Relaxed structures: ZrAgZnSn

In ZrAgZnSn, one Zr atom in 8 was replaced by Sc, Hf or Ta. All runs used one cell of 32 atoms, in which the atoms and the lattice relaxed.

ZrAgZnSn (Pmmm), relaxed in PBEsol:
{"group": "Pmmm", "cell": {"a": 4.08, "b": 4.195, "c": 4.335}, "sites": [["Ag", "1g", 0, 0.5, 0.5], ["Sn", "1f", 0.5, 0.5, 0], ["Zn", "1d", 0.5, 0, 0.5], ["Zr", "1a", 0, 0, 0]]}

ZrAgZnSn (Pmmm), relaxed in HSE06:
{"group": "Pmmm", "cell": {"a": 4.116, "b": 4.216, "c": 4.43}, "sites": [["Ag", "1g", 0, 0.5, 0.5], ["Sn", "1f", 0.5, 0.5, 0], ["Zn", "1d", 0.5, 0, 0.5], ["Zr", "1a", 0, 0, 0]]}

ZrAgZnSn (Pmmm), relaxed in HSE12:
{"group": "Pmmm", "cell": {"a": 4.112, "b": 4.21, "c": 4.43}, "sites": [["Ag", "1g", 0, 0.5, 0.5], ["Sn", "1f", 0.5, 0.5, 0], ["Zn", "1d", 0.5, 0, 0.5], ["Zr", "1a", 0, 0, 0]]}

Sc substituting for Zr in ZrAgZnSn (Pmmm), 1 in 8, relaxed in r2SCAN:
{"group": "Fmmm", "cell": {"a": 8.784, "b": 16.482, "c": 16.876}, "sites": [["Ag", "16j", 0.25, 0.25, 0.1251], ["Ag", "16n", 0.2482, 0, 0.1237], ["Sc", "4a", 0, 0, 0], ["Sn", "16m", 0, 0.1246, 0.1249], ["Sn", "16m", 0, 0.125, 0.3752], ["Zn", "16k", 0.25, 0.1252, 0.25], ["Zn", "16o", 0.2499, 0.126, 0.5], ["Zr", "4b", 0, 0, 0.5], ["Zr", "8c", 0, 0.25, 0.25], ["Zr", "8h", 0, 0.2493, 0], ["Zr", "8i", 0, 0, 0.2504]]}

Sc substituting for Zr in ZrAgZnSn (Pmmm), 1 in 8, relaxed in PBEsol:
{"group": "Fmmm", "cell": {"a": 8.674, "b": 16.345, "c": 16.755}, "sites": [["Ag", "16j", 0.25, 0.25, 0.1251], ["Ag", "16n", 0.2484, 0, 0.1238], ["Sc", "4a", 0, 0, 0], ["Sn", "16m", 0, 0.1246, 0.1248], ["Sn", "16m", 0, 0.125, 0.3751], ["Zn", "16k", 0.25, 0.1252, 0.25], ["Zn", "16o", 0.2499, 0.1258, 0], ["Zr", "4b", 0, 0, 0.5], ["Zr", "8c", 0, 0.25, 0.25], ["Zr", "8h", 0, 0.2495, 0], ["Zr", "8i", 0, 0, 0.2504]]}

Sc substituting for Zr in ZrAgZnSn (Pmmm), 1 in 8, relaxed in HSE06:
{"group": "Fmmm", "cell": {"a": 8.867, "b": 16.502, "c": 16.839}, "sites": [["Ag", "16j", 0.25, 0.25, 0.1252], ["Ag", "16n", 0.2483, 0, 0.1239], ["Sc", "4a", 0, 0, 0], ["Sn", "16m", 0, 0.1248, 0.1251], ["Sn", "16m", 0, 0.125, 0.3752], ["Zn", "16k", 0.25, 0.1253, 0.25], ["Zn", "16o", 0.2496, 0.1263, 0.5], ["Zr", "4b", 0, 0, 0.5], ["Zr", "8c", 0, 0.25, 0.25], ["Zr", "8h", 0, 0.2492, 0], ["Zr", "8i", 0, 0, 0.2505]]}

Hf substituting for Zr in ZrAgZnSn (Pmmm), 1 in 8, relaxed in r2SCAN:
{"group": "Fmmm", "cell": {"a": 8.772, "b": 16.446, "c": 16.887}, "sites": [["Ag", "16j", 0.25, 0.25, 0.1249], ["Ag", "16n", 0.2487, 0, 0.1239], ["Hf", "4a", 0, 0, 0], ["Sn", "16m", 0, 0.1248, 0.1247], ["Sn", "16m", 0, 0.1249, 0.375], ["Zn", "16k", 0.25, 0.1248, 0.25], ["Zn", "16o", 0.2491, 0.1247, 0], ["Zr", "4b", 0, 0, 0.5], ["Zr", "8c", 0, 0.25, 0.25], ["Zr", "8h", 0, 0.2497, 0.5], ["Zr", "8i", 0, 0, 0.2502]]}

Hf substituting for Zr in ZrAgZnSn (Pmmm), 1 in 8, relaxed in PBEsol:
{"group": "Fmmm", "cell": {"a": 8.663, "b": 16.316, "c": 16.77}, "sites": [["Ag", "16j", 0.25, 0.25, 0.1249], ["Ag", "16n", 0.2488, 0, 0.124], ["Hf", "4a", 0, 0, 0], ["Sn", "16m", 0, 0.1249, 0.375], ["Sn", "16m", 0, 0.1249, 0.1248], ["Zn", "16k", 0.25, 0.1248, 0.25], ["Zn", "16o", 0.2493, 0.1248, 0], ["Zr", "4b", 0, 0, 0.5], ["Zr", "8c", 0, 0.25, 0.25], ["Zr", "8h", 0, 0.2497, 0.5], ["Zr", "8i", 0, 0, 0.2502]]}

Hf substituting for Zr in ZrAgZnSn (Pmmm), 1 in 8, relaxed in HSE06:
{"group": "Fmmm", "cell": {"a": 8.853, "b": 16.463, "c": 16.852}, "sites": [["Ag", "16j", 0.25, 0.25, 0.1249], ["Ag", "16n", 0.249, 0, 0.1242], ["Hf", "4a", 0, 0, 0], ["Sn", "16m", 0, 0.1249, 0.375], ["Sn", "16m", 0, 0.1249, 0.1248], ["Zn", "16k", 0.25, 0.1249, 0.25], ["Zn", "16o", 0.2496, 0.125, 0], ["Zr", "4b", 0, 0, 0.5], ["Zr", "8c", 0, 0.25, 0.25], ["Zr", "8h", 0, 0.2499, 0.5], ["Zr", "8i", 0, 0, 0.2502]]}

Ta substituting for Zr in ZrAgZnSn (Pmmm), 1 in 8, relaxed in r2SCAN:
{"group": "Fmmm", "cell": {"a": 8.735, "b": 16.379, "c": 16.879}, "sites": [["Ag", "16j", 0.25, 0.25, 0.1242], ["Ag", "16n", 0.2478, 0, 0.1234], ["Sn", "16m", 0, 0.124, 0.1233], ["Sn", "16m", 0, 0.1246, 0.3747], ["Ta", "4a", 0, 0, 0], ["Zn", "16k", 0.25, 0.1247, 0.25], ["Zn", "16o", 0.245, 0.1224, 0], ["Zr", "4b", 0, 0, 0.5], ["Zr", "8c", 0, 0.25, 0.25], ["Zr", "8h", 0, 0.2477, 0.5], ["Zr", "8i", 0, 0, 0.2505]]}

Ta substituting for Zr in ZrAgZnSn (Pmmm), 1 in 8, relaxed in PBEsol:
{"group": "Fmmm", "cell": {"a": 8.629, "b": 16.255, "c": 16.763}, "sites": [["Ag", "16j", 0.25, 0.25, 0.1243], ["Ag", "16n", 0.2479, 0, 0.1235], ["Sn", "16m", 0, 0.1241, 0.1235], ["Sn", "16m", 0, 0.1247, 0.3747], ["Ta", "4a", 0, 0, 0], ["Zn", "16k", 0.25, 0.1247, 0.25], ["Zn", "16o", 0.2459, 0.1228, 0], ["Zr", "4b", 0, 0, 0.5], ["Zr", "8c", 0, 0.25, 0.25], ["Zr", "8h", 0, 0.248, 0.5], ["Zr", "8i", 0, 0, 0.2506]]}

Ta substituting for Zr in ZrAgZnSn (Pmmm), 1 in 8, relaxed in HSE06:
{"group": "Fmmm", "cell": {"a": 8.81, "b": 16.393, "c": 16.842}, "sites": [["Ag", "16j", 0.25, 0.25, 0.1242], ["Ag", "16n", 0.248, 0, 0.1237], ["Sn", "16m", 0, 0.124, 0.1233], ["Sn", "16m", 0, 0.1246, 0.3747], ["Ta", "4a", 0, 0, 0], ["Zn", "16k", 0.25, 0.1247, 0.25], ["Zn", "16o", 0.2451, 0.1225, 0], ["Zr", "4b", 0, 0, 0.5], ["Zr", "8c", 0, 0.25, 0.25], ["Zr", "8h", 0, 0.2477, 0.5], ["Zr", "8i", 0, 0, 0.2506]]}

Ta substituting for Zr in ZrAgZnSn (Pmmm), 1 in 8, relaxed in HSE12:
{"group": "Fmmm", "cell": {"a": 8.809, "b": 16.378, "c": 16.818}, "sites": [["Ag", "16j", 0.25, 0.25, 0.1242], ["Ag", "16n", 0.248, 0, 0.1237], ["Sn", "16m", 0, 0.124, 0.1233], ["Sn", "16m", 0, 0.1245, 0.3747], ["Ta", "4a", 0, 0, 0], ["Zn", "16k", 0.25, 0.1247, 0.25], ["Zn", "16o", 0.2449, 0.1225, 0], ["Zr", "4b", 0, 0, 0.5], ["Zr", "8c", 0, 0.25, 0.25], ["Zr", "8h", 0, 0.2476, 0.5], ["Zr", "8i", 0, 0, 0.2505]]}
